Relaxed structures: Ti3CN2

One point defect at a time was put into Ti3CN2: C vacancy; N vacancy (site 2 of 2); Ti vacancy (next to 6 N). The perfect cell has 48 atoms. Its lattice was held, and the atoms relaxed.

A neutral C vacancy in Ti3CN2 (P4/nmm), 48-atom cell, relaxed in r2SCAN:
{"group": "I4mm", "cell": {"a": 6.025, "c": 25.623}, "sites": [["C", "2a", 0, 0, 0.7075], ["C", "4b", 0, 0.5, 0.2071], ["C", "8c", 0.2486, 0.2486, 0.2923], ["N", "2a", 0, 0, 0.0412], ["N", "2a", 0, 0, 0.3759], ["N", "2a", 0, 0, 0.541], ["N", "2a", 0, 0, 0.8766], ["N", "4b", 0, 0.5, 0.0416], ["N", "4b", 0, 0.5, 0.3764], ["N", "8c", 0.2486, 0.2486, 0.1242], ["N", "8c", 0.2497, 0.2497, 0.4586], ["Ti", "2a", 0, 0, 0.1201], ["Ti", "2a", 0, 0, 0.296], ["Ti", "2a", 0, 0, 0.4582], ["Ti", "2a", 0, 0, 0.6237], ["Ti", "2a", 0, 0, 0.7927], ["Ti", "2a", 0, 0, 0.96], ["Ti", "4b", 0, 0.5, 0.1266], ["Ti", "4b", 0, 0.5, 0.2909], ["Ti", "4b", 0, 0.5, 0.4588], ["Ti", "8c", 0.2422, 0.2422, 0.708], ["Ti", "8c", 0.2483, 0.2483, 0.8744], ["Ti", "8c", 0.2499, 0.2499, 0.0416]]}

A neutral C vacancy in Ti3CN2 (P4/nmm), 48-atom cell, relaxed in PBEsol:
{"group": "I4mm", "cell": {"a": 5.983, "c": 25.434}, "sites": [["C", "2a", 0, 0, 0.7076], ["C", "4b", 0, 0.5, 0.2073], ["C", "8c", 0.2486, 0.2486, 0.2922], ["N", "2a", 0, 0, 0.0412], ["N", "2a", 0, 0, 0.3757], ["N", "2a", 0, 0, 0.541], ["N", "2a", 0, 0, 0.8765], ["N", "4b", 0, 0.5, 0.0416], ["N", "4b", 0, 0.5, 0.3762], ["N", "8c", 0.2486, 0.2486, 0.1244], ["N", "8c", 0.2497, 0.2497, 0.4586], ["Ti", "2a", 0, 0, 0.12], ["Ti", "2a", 0, 0, 0.296], ["Ti", "2a", 0, 0, 0.4581], ["Ti", "2a", 0, 0, 0.6237], ["Ti", "2a", 0, 0, 0.7928], ["Ti", "2a", 0, 0, 0.9598], ["Ti", "4b", 0, 0.5, 0.1262], ["Ti", "4b", 0, 0.5, 0.2912], ["Ti", "4b", 0, 0.5, 0.4587], ["Ti", "8c", 0.2426, 0.2426, 0.7078], ["Ti", "8c", 0.2484, 0.2484, 0.8747], ["Ti", "8c", 0.25, 0.25, 0.0417]]}

A neutral N vacancy (site 2 of 2) in Ti3CN2 (P4/nmm), 48-atom cell, relaxed in r2SCAN:
{"group": "I4mm", "cell": {"a": 6.025, "c": 25.623}, "sites": [["C", "2a", 0, 0, 0.043], ["C", "2a", 0, 0, 0.5425], ["C", "4b", 0, 0.5, 0.043], ["C", "8c", 0.2484, 0.2484, 0.4568], ["N", "2a", 0, 0, 0.2084], ["N", "2a", 0, 0, 0.7084], ["N", "2a", 0, 0, 0.8743], ["N", "4b", 0, 0.5, 0.2087], ["N", "4b", 0, 0.5, 0.3735], ["N", "8c", 0.2489, 0.2489, 0.2918], ["N", "8c", 0.2497, 0.2497, 0.6265], ["Ti", "2a", 0, 0, 0.1244], ["Ti", "2a", 0, 0, 0.2888], ["Ti", "2a", 0, 0, 0.4614], ["Ti", "2a", 0, 0, 0.6241], ["Ti", "2a", 0, 0, 0.7903], ["Ti", "2a", 0, 0, 0.9591], ["Ti", "4b", 0, 0.5, 0.1244], ["Ti", "4b", 0, 0.5, 0.2918], ["Ti", "4b", 0, 0.5, 0.4575], ["Ti", "8c", 0.2402, 0.2402, 0.8746], ["Ti", "8c", 0.2491, 0.2491, 0.0416], ["Ti", "8c", 0.2494, 0.2494, 0.2097]]}

A neutral N vacancy (site 2 of 2) in Ti3CN2 (P4/nmm), 48-atom cell, relaxed in PBEsol:
{"group": "I4mm", "cell": {"a": 5.983, "c": 25.434}, "sites": [["C", "2a", 0, 0, 0.0429], ["C", "2a", 0, 0, 0.5424], ["C", "4b", 0, 0.5, 0.0429], ["C", "8c", 0.2484, 0.2484, 0.4569], ["N", "2a", 0, 0, 0.2083], ["N", "2a", 0, 0, 0.7083], ["N", "2a", 0, 0, 0.8746], ["N", "4b", 0, 0.5, 0.2086], ["N", "4b", 0, 0.5, 0.3737], ["N", "8c", 0.2487, 0.2487, 0.2918], ["N", "8c", 0.2496, 0.2496, 0.6263], ["Ti", "2a", 0, 0, 0.1248], ["Ti", "2a", 0, 0, 0.2884], ["Ti", "2a", 0, 0, 0.4612], ["Ti", "2a", 0, 0, 0.6244], ["Ti", "2a", 0, 0, 0.7903], ["Ti", "2a", 0, 0, 0.9589], ["Ti", "4b", 0, 0.5, 0.1247], ["Ti", "4b", 0, 0.5, 0.2918], ["Ti", "4b", 0, 0.5, 0.4573], ["Ti", "8c", 0.2399, 0.2399, 0.8744], ["Ti", "8c", 0.2491, 0.2491, 0.0419], ["Ti", "8c", 0.2495, 0.2495, 0.2096]]}

A neutral Ti vacancy (next to 6 N) in Ti3CN2 (P4/nmm), 48-atom cell, relaxed in r2SCAN:
{"group": "I4mm", "cell": {"a": 6.025, "c": 25.623}, "sites": [["C", "2a", 0, 0, 0.2067], ["C", "2a", 0, 0, 0.7079], ["C", "4b", 0, 0.5, 0.2072], ["C", "8c", 0.2499, 0.2499, 0.7935], ["N", "2a", 0, 0, 0.0403], ["N", "2a", 0, 0, 0.3749], ["N", "2a", 0, 0, 0.5434], ["N", "2a", 0, 0, 0.8776], ["N", "4b", 0, 0.5, 0.0407], ["N", "4b", 0, 0.5, 0.3767], ["N", "8c", 0.2406, 0.2406, 0.959], ["N", "8c", 0.2496, 0.2496, 0.1229], ["Ti", "2a", 0, 0, 0.1251], ["Ti", "2a", 0, 0, 0.2908], ["Ti", "2a", 0, 0, 0.6267], ["Ti", "2a", 0, 0, 0.7931], ["Ti", "2a", 0, 0, 0.9569], ["Ti", "4b", 0, 0.5, 0.1246], ["Ti", "4b", 0, 0.5, 0.2926], ["Ti", "4b", 0, 0.5, 0.4591], ["Ti", "8c", 0.2424, 0.2424, 0.3766], ["Ti", "8c", 0.2428, 0.2428, 0.5385], ["Ti", "8c", 0.2498, 0.2498, 0.7085]]}

A neutral Ti vacancy (next to 6 N) in Ti3CN2 (P4/nmm), 48-atom cell, relaxed in PBEsol:
{"group": "I4mm", "cell": {"a": 5.983, "c": 25.434}, "sites": [["C", "2a", 0, 0, 0.2069], ["C", "2a", 0, 0, 0.708], ["C", "4b", 0, 0.5, 0.2073], ["C", "8c", 0.2499, 0.2499, 0.7933], ["N", "2a", 0, 0, 0.0403], ["N", "2a", 0, 0, 0.3752], ["N", "2a", 0, 0, 0.543], ["N", "2a", 0, 0, 0.8773], ["N", "4b", 0, 0.5, 0.0408], ["N", "4b", 0, 0.5, 0.3766], ["N", "8c", 0.2421, 0.2421, 0.959], ["N", "8c", 0.2497, 0.2497, 0.1231], ["Ti", "2a", 0, 0, 0.1248], ["Ti", "2a", 0, 0, 0.291], ["Ti", "2a", 0, 0, 0.6264], ["Ti", "2a", 0, 0, 0.7931], ["Ti", "2a", 0, 0, 0.9572], ["Ti", "4b", 0, 0.5, 0.1244], ["Ti", "4b", 0, 0.5, 0.2927], ["Ti", "4b", 0, 0.5, 0.4589], ["Ti", "8c", 0.2434, 0.2434, 0.3767], ["Ti", "8c", 0.2434, 0.2434, 0.5388], ["Ti", "8c", 0.2498, 0.2498, 0.7082]]}
